Magnetic moments of SrV4O11 (R-3m)

The starting structure is that of BaNb2V2O11 (R-3m), with Ba replaced by Sr, and Nb replaced by V.

VASP relaxed the atoms and the lattice in PBE+U, with PBE PAW potentials (O, V_pv, Sr_sv), a 520 eV cutoff, Gaussian smearing of 0.05 eV, U = 3.25 eV on V d and 5×5×5 k-points along the computed cell's own vectors. r2SCAN was run once at that geometry, with no U, from the same starting spins. The spins are collinear and spin–orbit coupling is left out, so no moment has an orbital part. An atom's moment is the part within a sphere round it, so the atoms' moments needn't add up to the cell's.

Computing times, on virtual CPUs of a shared server
Method | k-points | Work | Runs | Total CPU time
PBE+U (VASP) | 5×5×5 | 1 cell of 16 atoms, relaxed | 4 | 62 min
r2SCAN (VASP) | 5×5×5 | 1 cell of 16 atoms, fixed geometry | 1 | 39 min
A total includes any relaxation, mostly from another method's geometry, and further runs for band edges, spin states, other properties or references, whose cells and meshes can differ.

A machine-learned potential finds that the relaxed structure, once disturbed, distorts and gains about 19 meV per atom or more. The PBE+U formation energy is against the pure elements, each relaxed by the same method but with no U on V. It includes the fitted corrections of Wang et al. (2021) that the Materials Project uses: −0.687 eV for each O and −1.700 eV for each V. In a test on known compounds, such values lay typically 0.05 eV per atom from measured enthalpies, and over 0.18 in one case of ten. It doesn't show whether the crystal is stable against other compounds.

The crystal is trigonal (R-3m). Its 16-atom cell in fractional coordinates:
a, b, c = 5.455, 5.455, 9.38 Å; α, β, γ = 106.9°, 106.9°, 60°
O 0.5 0 0.5
O 0 0.5 0.5
O 0 0 0.5
O 0.7614 0.7614 0.7504
O 0.2276 0.7614 0.7504
O 0.7614 0.2276 0.7504
O 0.2386 0.2386 0.2496
O 0.7724 0.2386 0.2496
O 0.2386 0.7724 0.2496
O 0.6658 0.6658 0.9975
O 0.3342 0.3342 0.0025
V 0.6027 0.6027 0.808
V 0.3973 0.3973 0.192
V 0.8681 0.8681 0.6044
V 0.1319 0.1319 0.3956
Sr 0 0 0

Spin moments in μB, in the same order of atoms:
PBE+U: 0.00 0.00 0.00 0.00 0.00 0.00 0.00 0.00 0.00 0.00 0.00 0.00 0.00 0.00 0.00 0.00
r2SCAN: 0.00 0.00 0.00 0.00 0.00 0.00 0.00 0.00 0.00 0.00 0.00 0.00 0.00 0.00 0.00 0.00

Net spin moment of the 16-atom cell: PBE+U gives 0.00 μB, r2SCAN gives 0.00 μB
Formation energy: PBE+U gives −2.466 eV/atom
Volume: PBE+U gives 14.23 Å³ per atom

In PBE+U the state given has no atom with a moment of 0.1 μB or more, and a gap at the computed k-points. Its spins started with sizes of 3 μB on V. The crystal was first relaxed from a start with parallel spins, and two other patterns of signs were then tried at that geometry. Both ended with much the same moments as the first. An order that wasn't tried may lie lower. The relaxation kept the symmetry of the atoms and their starting spins. Any distortions of under 0.02 Å were then averaged out.